Computed properties of Sr2Ti2O3Se3 (Cmmm)

This crystal was derived from Sr2Ti2O3S3 (Cmmm; itself made from SrTiO3 by substitution) by replacing S by Se.

Method
We optimised the atoms and lattice with plane-wave PBE in VASP, keeping the symmetry. For comparison we relaxed it with the machine-learned potential MACE-MPA-0.

Computing times, on virtual CPUs of a shared server
Method | k-points | One run
PBE (VASP) | 5×5×6 | 5.7 min on 1 CPU
MACE-MPA-0 | n/a | under 1 s on 1 CPU
One run is the wall time to compute the 10-atom cell from scratch, at fixed geometry with those k-points, plus any analysis of its bands, orbitals and charges, which differs between methods.

A machine-learned potential finds that this structure, once disturbed, distorts and gains at least 110 meV per atom.

Properties
Band gap (eV): PBE gives 0.02
Formation energy (eV/atom): PBE gives −2.123, MACE-MPA-0 gives −2.208
Volume per atom (Å³): PBE gives 18.73, MACE-MPA-0 gives 18.91
Bulk modulus (GPa): MACE-MPA-0 gives 84

Stability
At 0 K, MACE-MPA-0 finds it unstable, with imaginary vibration at the zone centre (down to 316i cm⁻¹).

Structure
The crystal is orthorhombic (Cmmm). Its primitive cell in POSCAR format:
Sr2Ti2O3Se3
1.0
3.797 -4.729 0
3.797 4.729 0
0 0 5.2161
O Se Ti Sr
3 3 2 2
Direct
0.5 0 0.5
0.5 0.5 0.5
0 0.5 0.5
0 0 0.5
0.7281 0.2719 0
0.2719 0.7281 0
0.7065 0.2935 0.5
0.2935 0.7065 0.5
0.7705 0.7705 0
0.2295 0.2295 0

Ti has 3 O at 1.94 to 1.95 and 3 Se at 2.62 to 2.78 Å.